Relaxed structures: Ag2Ga2SSe3

Biaxial strain was applied to Ag2Ga2SSe3 in the (001) plane. Positive strain is tensile. Indices refer to the conventional cell of the ordered crystal (C2). The atoms and the rest of the lattice relaxed, so that the only stress is the imposed one.

Ag2Ga2SSe3 (C2), relaxed in LDA (VASP):
{"group": "C2", "cell": {"a": 12.24, "b": 5.829, "c": 5.725, "beta": 117.62}, "sites": [["Ag", "4c", 0.115, 0.9945, 0.8327], ["Ga", "4c", 0.1244, 0.4878, 0.3763], ["S", "2b", 0, 0.283, 0.5], ["Se", "2a", 0, 0.7213, 0], ["Se", "4c", 0.2443, 0.2293, 0.2624]]}

Ag2Ga2SSe3 (C2), relaxed in N12 (VASP):
{"group": "C2", "cell": {"a": 12.308, "b": 5.932, "c": 5.851, "beta": 117.82}, "sites": [["Ag", "4c", 0.1169, 0.9984, 0.8463], ["Ga", "4c", 0.1234, 0.4853, 0.3778], ["S", "2b", 0, 0.2839, 0.5], ["Se", "2a", 0, 0.7095, 0], ["Se", "4c", 0.2474, 0.2334, 0.2737]]}

Ag2Ga2SSe3 (C2), -0.8% biaxial strain in the (001) plane, relaxed in HSE06 (our DFT code):
{"group": "C2", "cell": {"a": 12.247, "b": 5.956, "c": 5.969, "beta": 117.88}, "sites": [["Ag", "4c", 0.1188, 0.0021, 0.8551], ["Ga", "4c", 0.1228, 0.485, 0.3768], ["S", "2b", 0, 0.2819, 0.5], ["Se", "2a", 0, 0.7041, 0], ["Se", "4c", 0.2493, 0.2338, 0.2803]]}

Ag2Ga2SSe3 (C2), -0.8% biaxial strain in the (001) plane, relaxed in PBEsol (our DFT code):
{"group": "C2", "cell": {"a": 12.229, "b": 5.859, "c": 5.846, "beta": 117.7}, "sites": [["Ag", "4c", 0.1158, 0.9958, 0.8317], ["Ga", "4c", 0.124, 0.4889, 0.3746], ["S", "2b", 0, 0.2839, 0.5], ["Se", "2a", 0, 0.7207, 0], ["Se", "4c", 0.2438, 0.2268, 0.2646]]}

Ag2Ga2SSe3 (C2), -0.8% biaxial strain in the (001) plane, relaxed in r2SCAN (our DFT code):
{"group": "C2", "cell": {"a": 12.192, "b": 5.963, "c": 5.939, "beta": 118.19}, "sites": [["Ag", "4c", 0.1162, 0.998, 0.8392], ["Ga", "4c", 0.1236, 0.4875, 0.3756], ["S", "2b", 0, 0.2875, 0.5], ["Se", "2a", 0, 0.7102, 0], ["Se", "4c", 0.2455, 0.2295, 0.274]]}

Ag2Ga2SSe3 (C2), -0.8% biaxial strain in the (001) plane, relaxed in LDA (VASP):
{"group": "C2", "cell": {"a": 12.139, "b": 5.79, "c": 5.776, "beta": 117.41}, "sites": [["Ag", "4c", 0.1168, 0.9986, 0.8407], ["Ga", "4c", 0.1236, 0.487, 0.3755], ["S", "2b", 0, 0.2785, 0.5], ["Se", "2a", 0, 0.7191, 0], ["Se", "4c", 0.2461, 0.2294, 0.2657]]}

Ag2Ga2SSe3 (C2), +0.8% biaxial strain in the (001) plane, relaxed in HSE06 (our DFT code):
{"group": "C2", "cell": {"a": 12.444, "b": 6.052, "c": 5.877, "beta": 118.1}, "sites": [["Ag", "4c", 0.1168, 0.9969, 0.848], ["Ga", "4c", 0.1238, 0.4854, 0.3789], ["S", "2b", 0, 0.2871, 0.5], ["Se", "2a", 0, 0.7054, 0], ["Se", "4c", 0.2474, 0.2352, 0.2771]]}

Ag2Ga2SSe3 (C2), +0.8% biaxial strain in the (001) plane, relaxed in PBEsol (our DFT code):
{"group": "C2", "cell": {"a": 12.339, "b": 5.953, "c": 5.739, "beta": 117.22}, "sites": [["Ag", "4c", 0.1126, 0.0102, 0.4035], ["Ga", "4c", 0.1253, 0.511, 0.8735], ["S", "2b", 0, 0.7106, 0.5], ["Se", "2a", 0, 0.2779, 0], ["Se", "4c", 0.2421, 0.7709, 0.2241]]}

Ag2Ga2SSe3 (C2), +0.8% biaxial strain in the (001) plane, relaxed in r2SCAN (our DFT code):
{"group": "C2", "cell": {"a": 12.301, "b": 6.059, "c": 5.831, "beta": 117.81}, "sites": [["Ag", "4c", 0.1119, 0.0103, 0.4031], ["Ga", "4c", 0.1253, 0.5107, 0.873], ["S", "2b", 0, 0.7038, 0.5], ["Se", "2a", 0, 0.2855, 0], ["Se", "4c", 0.2417, 0.7705, 0.2161]]}

Ag2Ga2SSe3 (C2), +0.8% biaxial strain in the (001) plane, relaxed in LDA (VASP):
{"group": "C2", "cell": {"a": 12.218, "b": 5.884, "c": 5.666, "beta": 116.96}, "sites": [["Ag", "4c", 0.112, 0.0114, 0.4055], ["Ga", "4c", 0.1256, 0.5107, 0.8742], ["S", "2b", 0, 0.71, 0.5], ["Se", "2a", 0, 0.2749, 0], ["Se", "4c", 0.2414, 0.7717, 0.2258]]}

Ag2Ga2SSe3 (C2), +1.6% biaxial strain in the (001) plane, relaxed in HSE06 (our DFT code):
{"group": "C2", "cell": {"a": 12.454, "b": 6.1, "c": 5.831, "beta": 117.42}, "sites": [["Ag", "4c", 0.1157, 0.0056, 0.3868], ["Ga", "4c", 0.1243, 0.5144, 0.8685], ["S", "2b", 0, 0.7105, 0.5], ["Se", "2a", 0, 0.2941, 0], ["Se", "4c", 0.2466, 0.764, 0.2176]]}

Ag2Ga2SSe3 (C2), +1.6% biaxial strain in the (001) plane, relaxed in PBEsol (our DFT code):
{"group": "C2", "cell": {"a": 12.315, "b": 6.001, "c": 5.685, "beta": 116.29}, "sites": [["Ag", "4c", 0.1107, 0.0134, 0.4068], ["Ga", "4c", 0.126, 0.5106, 0.8738], ["S", "2b", 0, 0.7074, 0.5], ["Se", "2a", 0, 0.2766, 0], ["Se", "4c", 0.241, 0.7702, 0.2246]]}

Ag2Ga2SSe3 (C2), +1.6% biaxial strain in the (001) plane, relaxed in r2SCAN (our DFT code):
{"group": "C2", "cell": {"a": 12.291, "b": 6.107, "c": 5.778, "beta": 116.95}, "sites": [["Ag", "4c", 0.1104, 0.0126, 0.4049], ["Ga", "4c", 0.1259, 0.5107, 0.873], ["S", "2b", 0, 0.7015, 0.5], ["Se", "2a", 0, 0.2851, 0], ["Se", "4c", 0.241, 0.7696, 0.2166]]}

Ag2Ga2SSe3 (C2), +1.6% biaxial strain in the (001) plane, relaxed in LDA (VASP):
{"group": "C2", "cell": {"a": 12.193, "b": 5.93, "c": 5.611, "beta": 116.01}, "sites": [["Ag", "4c", 0.11, 0.0144, 0.4079], ["Ga", "4c", 0.1262, 0.5106, 0.8744], ["S", "2b", 0, 0.7071, 0.5], ["Se", "2a", 0, 0.2741, 0], ["Se", "4c", 0.2406, 0.7706, 0.2267]]}

Ag2Ga2SSe3 (C2), +1.6% biaxial strain in the (001) plane, relaxed in N12 (VASP):
{"group": "C2", "cell": {"a": 12.393, "b": 6.026, "c": 5.759, "beta": 117.05}, "sites": [["Ag", "4c", 0.1149, 0.0066, 0.3914], ["Ga", "4c", 0.1243, 0.5143, 0.8691], ["S", "2b", 0, 0.711, 0.5], ["Se", "2a", 0, 0.2889, 0], ["Se", "4c", 0.2457, 0.7654, 0.2209]]}

Ag2Ga2SSe3 (C2), +1.6% biaxial strain in the (001) plane, other dimensions held, relaxed in HSE06 (our DFT code):
{"group": "C2", "cell": {"a": 12.531, "b": 6.1, "c": 5.943, "beta": 118.24}, "sites": [["Ag", "4c", 0.1177, 0.0031, 0.3845], ["Ga", "4c", 0.1234, 0.515, 0.8676], ["S", "2b", 0, 0.7125, 0.5], ["Se", "2a", 0, 0.2964, 0], ["Se", "4c", 0.2478, 0.7637, 0.216]]}

Ag2Ga2SSe3 (C2), +1.6% biaxial strain in the (001) plane, other dimensions held, relaxed in PBEsol (our DFT code):
{"group": "C2", "cell": {"a": 12.417, "b": 6.001, "c": 5.812, "beta": 117.31}, "sites": [["Ag", "4c", 0.1146, 0.0076, 0.3952], ["Ga", "4c", 0.1244, 0.5131, 0.8703], ["S", "2b", 0, 0.7151, 0.5], ["Se", "2a", 0, 0.2823, 0], ["Se", "4c", 0.2446, 0.7668, 0.224]]}

Ag2Ga2SSe3 (C2), +1.6% biaxial strain in the (001) plane, other dimensions held, relaxed in r2SCAN (our DFT code):
{"group": "C2", "cell": {"a": 12.387, "b": 6.107, "c": 5.905, "beta": 117.92}, "sites": [["Ag", "4c", 0.1141, 0.0077, 0.3949], ["Ga", "4c", 0.1244, 0.5127, 0.8701], ["S", "2b", 0, 0.7074, 0.5], ["Se", "2a", 0, 0.2903, 0], ["Se", "4c", 0.2442, 0.7669, 0.2158]]}

Ag2Ga2SSe3 (C2), +1.6% biaxial strain in the (001) plane, other dimensions held, relaxed in LDA (VASP):
{"group": "C2", "cell": {"a": 12.318, "b": 5.93, "c": 5.741, "beta": 117.13}, "sites": [["Ag", "4c", 0.1149, 0.0071, 0.3926], ["Ga", "4c", 0.1244, 0.5137, 0.8696], ["S", "2b", 0, 0.7177, 0.5], ["Se", "2a", 0, 0.2813, 0], ["Se", "4c", 0.2452, 0.7659, 0.2264]]}
